Computed properties of WNb2CN2 (C2)

This crystal was modelled from TaNb2CN2 (C2; itself made from NbN by substitution) by replacing Ta by W.

The geometry is from PBEsol (VASP, 520 eV cutoff) under symmetry constraints. Values from the machine-learned potential PET-MAD-S 1.6 follow a separate relaxation.

Computing times, on virtual CPUs of a shared server
Method | k-points | One run
PBEsol (VASP) | 9×9×9 | 2.5 min on 1 CPU
rSCAN (VASP) | 9×9×9 | 4.7 min on 2 CPUs
PET-MAD-S 1.6 | n/a | under 1 s on 1 CPU
One run is the wall time to compute the 6-atom cell from scratch, at fixed geometry with those k-points, plus any analysis of its bands, orbitals and charges, which differs between methods.

The formation energy's elemental references include diamond-cubic C. The plasma energy is the unscreened one, from the bands' slopes on the Fermi surface, which was sampled on a fine grid of its own, and not on the k-mesh. It is not the plasmon's energy, which is shifted by transitions between bands. Among metals that have been measured, Drude fits to optical data mostly come within 10% of such values for simple and noble metals. They are up to about 40% lower for transition metals and their compounds, and lower still for strongly correlated ones. The mean over directions is a root mean square. Spin-orbit coupling can matter with W: in tests on metals with 5d elements, it lowered the plasma energy by 5% typically and 17% at most. The product ρλ of resistivity and mean free path follows from the Fermi surface alone, which was sampled on a fine grid of its own, and not on the k-mesh. It assumes one mean free path λ for all electrons, and gives neither ρ nor λ by itself. The smaller it is, the less resistivity a thin film's or wire's surfaces add. As a guide to real films it is rough: among metals that have been measured, fits to resistivity against thickness match it for some, and are larger for most, at times tenfold. The mean over directions is a harmonic one. Spin-orbit coupling can matter with W: in tests on W and Pt, it raised ρλ by 10 to 25%.

The crystal is monoclinic (C2). Its primitive cell in POSCAR format:
WNb2CN2
1.0
3.2046 -2.5337 0.0047
3.2046 2.5337 0.0047
-1.199 0 3.8994
C N Nb W
1 2 2 1
Direct
0.003 0.997 0
0.668 0.6701 0.3347
0.3299 0.332 0.6653
0.5001 0.1675 0.1673
0.8325 0.4999 0.8327
0.1665 0.8335 0.5

At 0 K, PET-MAD-S 1.6 finds no imaginary vibration in a supercell of 48 atoms.

Property | PBEsol | PET-MAD-S 1.6
Formation energy (eV/atom) | −0.906 | −0.829
Volume per atom (Å³) | 10.56 | 10.79
Drude plasma energy (mean over directions), in eV | 1.86 | n/a
Resistivity times mean free path, ρλ (mean over directions), in 10⁻¹⁶ Ω m² | 50.4 | n/a

It has no band gap in PBEsol, and the states at the Fermi level are mainly Nb d and W d. With a finer grid through the Fermi surface, PBEsol gives a Drude plasma energy (mean over directions) of 1.82 eV.